KCoS2 (R3m)

This crystal was modelled from KRhSe2 (R3m) by replacing Rh by Co, then replacing Se by S.

How was it computed?
r2SCAN: meta-GGA DFT (our DFT code), gave the structure
HSE06: hybrid DFT (our DFT code), relaxed for itself
PBEsol: plane-wave DFT (our DFT code), relaxed for itself

Computing times, on virtual CPUs of a shared AMD EPYC server
Method | k-points | One run
r2SCAN (our DFT code) | 13×13×13 | 80 s on 1 CPU
PBEsol (our DFT code) | 13×13×13 | 70 s on 1 CPU
mBEEF (VASP) | 13×13×13 | not given
r2SCAN+rVV10 (our DFT code) | 13×13×13 | 48 s on 1 CPU
HSE06 (our DFT code) | 12×12×12 | 41 s on 12 CPUs
RPA@r2SCAN (VASP) | n/a | not given
PBEsol+DMFT (w2dynamics) | 12×12×12 | not given
One run is the wall time to compute the 4-atom cell from scratch, at fixed geometry with those k-points, plus any analysis of its bands, orbitals and charges, which differs between methods. The RPA's time for a cell covers about twenty starts of its program, on the primitive cell and several k-meshes, which count as one run. DMFT's k-points and times are for primitive cells, which can have fewer atoms, and one run covers its bands and all the iterations of its loop.

The properties listed below are for a state with no moment on Co. The formation energy's elemental references include the S8 molecule.

Where are the atoms?
The crystal is trigonal (R3m). Its primitive cell in extended XYZ format, in Å:
4
Lattice="1.7438 -3.0203 0 3.4876 0 0 0 2.0136 6.9666" pbc="T T T"
K 3.488 0 0.011
S 1.744 1.007 4.654
S 1.744 -1.007 2.391
Co 3.488 0 3.529

What is known of its stability?
At 0 K, r2SCAN finds no imaginary vibration at the zone centre. The RPA's numerical error is about 5 meV per atom in a crystal with a clear gap and 15 in one without, or at times three times that, so it doesn't resolve smaller differences. Its formation energies count from magnetic elements whose own energies can be 0.1 to 0.2 eV per atom off. In RPA@r2SCAN (VASP), at the r2SCAN geometry, this crystal's formation energy from the elements is −0.838 eV/atom.

What does the calculation predict?
Property | r2SCAN | HSE06 | PBEsol
Band gap (eV) | 1.31 | 2.20 | 0.73
Formation energy (eV/atom) | −0.825 | −0.793 | −0.741
Volume per atom (Å³) | 18.35 | 18.33 | 17.72
Bulk modulus (GPa) | n/a | n/a | 75
Harmonic-mean electron mass (m_e) | 0.560 | 0.523 | 0.477
Harmonic-mean hole mass (m_e) | 2.49 | 0.96 | 2.09

In r2SCAN the gap is indirect; the valence edge is mainly Co d and S p; the conduction edge is mainly Co d and S p. Dynamical mean-field theory (PBEsol+DMFT in w2dynamics; U = 7.3 eV and J = 0.88 eV on Co d; a static U of 3 eV on S p) describes the paramagnet at 600 K. Such results depend on U and J, and a gap is typically 0.6 eV off. The paramagnet is an insulator, whose states are 73% Co d just below the gap and 49% just above. It has a gap of about 0.9 eV and no large unscreened d moment.